Trigonal ZrSiGe2 from first principles

ZrSiGe2 was modelled from SnSiGe2 (R3m; itself made from SiGe by substitution) by replacing Sn by Zr.

Method
VASP relaxed the cell in PBE, with PBE PAW potentials (Si, Ge_d, Zr_sv), a 500 eV cutoff, Gaussian smearing of 0.1 eV. A copy was also relaxed with the machine-learned potential PET-OMat-S.

Computing times, on virtual CPUs of a shared server
Method | k-points | One run
PBE (VASP) | 11×11×11 | 2.7 min on 1 CPU
PET-OMat-S | n/a | under 1 s on 1 CPU
One run is the wall time to compute the 4-atom cell from scratch, at fixed geometry with those k-points, plus any analysis of its bands, orbitals and charges, which differs between methods.

A machine-learned potential finds that this structure, once disturbed, distorts and gains at least 454 meV per atom.

Structure
{"space_group": "R3m (No. 160, hexagonal axes)", "abc_angstrom": [4.006, 4.006, 21.789], "angles": [90, 90, 120], "sites": [["Si", "3a", 0, 0, 0.0015], ["Ge", "3a", 0, 0, 0.113], ["Ge", "3a", 0, 0, 0.631], ["Zr", "3a", 0, 0, 0.5045]]}

Stability
At 0 K, PET-OMat-S finds a vibration that is very soft or unstable. In PBE it is unstable against its elements.

Properties
Band gap (eV): PBE gives 0.10
Formation energy (eV/atom): PBE gives 0.247, PET-OMat-S gives 0.250
Volume per atom (Å³): PBE gives 25.24, PET-OMat-S gives 24.94